Relaxed structures: Pt3AgIn2

In Pt3AgIn2, every Ag atom was replaced by Pd or Hg. Each began in the structure of Pt3AgIn2, and the atoms and the lattice relaxed within its symmetry.

Pt3AgIn2 (P4/mmm), relaxed in PBEsol (VASP) (doubtful):
{"group": "P4/mmm", "cell": {"a": 2.99, "c": 11.242}, "sites": [["Ag", "1d", 0.5, 0.5, 0.5], ["In", "2h", 0.5, 0.5, 0.1726], ["Pt", "1a", 0, 0, 0], ["Pt", "2g", 0, 0, 0.3323]]}

Pt3AgIn2 (P4/mmm), relaxed in mBEEF (VASP):
{"group": "P4/mmm", "cell": {"a": 2.975, "c": 11.333}, "sites": [["Ag", "1d", 0.5, 0.5, 0.5], ["In", "2h", 0.5, 0.5, 0.1714], ["Pt", "1a", 0, 0, 0], ["Pt", "2g", 0, 0, 0.3293]]}

Pt3AgIn2 (P4/mmm), relaxed in LDA (SIESTA):
{"group": "P4/mmm", "cell": {"a": 2.998, "c": 11.011}, "sites": [["Ag", "1d", 0.5, 0.5, 0.5], ["In", "2h", 0.5, 0.5, 0.1731], ["Pt", "1a", 0, 0, 0], ["Pt", "2g", 0, 0, 0.3343]]}

Pt3PdIn2 (P4/mmm), unstable to distortion according to a learned potential, relaxed in mBEEF (VASP):
{"group": "P4/mmm", "cell": {"a": 2.968, "c": 11.114}, "sites": [["In", "2h", 0.5, 0.5, 0.1775], ["Pd", "1d", 0.5, 0.5, 0.5], ["Pt", "1a", 0, 0, 0], ["Pt", "2g", 0, 0, 0.338]]}

Pt3PdIn2 (P4/mmm), unstable to distortion according to a learned potential, relaxed in LDA (SIESTA):
{"group": "P4/mmm", "cell": {"a": 3.007, "c": 10.735}, "sites": [["In", "2h", 0.5, 0.5, 0.1775], ["Pd", "1d", 0.5, 0.5, 0.5], ["Pt", "1a", 0, 0, 0], ["Pt", "2g", 0, 0, 0.3411]]}

Pt3HgIn2 (P4/mmm), unstable to distortion according to a learned potential, relaxed in r2SCAN (VASP):
{"group": "P4/mmm", "cell": {"a": 3.091, "c": 11.169}, "sites": [["Hg", "1d", 0.5, 0.5, 0.5], ["In", "2h", 0.5, 0.5, 0.165], ["Pt", "1a", 0, 0, 0], ["Pt", "2g", 0, 0, 0.3222]]}

Pt3HgIn2 (P4/mmm), unstable to distortion according to a learned potential, relaxed in mBEEF (VASP):
{"group": "P4/mmm", "cell": {"a": 3.049, "c": 11.171}, "sites": [["Hg", "1d", 0.5, 0.5, 0.5], ["In", "2h", 0.5, 0.5, 0.1635], ["Pt", "1a", 0, 0, 0], ["Pt", "2g", 0, 0, 0.3222]]}

Pt3HgIn2 (P4/mmm), unstable to distortion according to a learned potential, relaxed in LDA (SIESTA):
{"group": "P4/mmm", "cell": {"a": 3.034, "c": 11.089}, "sites": [["Hg", "1d", 0.5, 0.5, 0.5], ["In", "2h", 0.5, 0.5, 0.1665], ["Pt", "1a", 0, 0, 0], ["Pt", "2g", 0, 0, 0.3274]]}
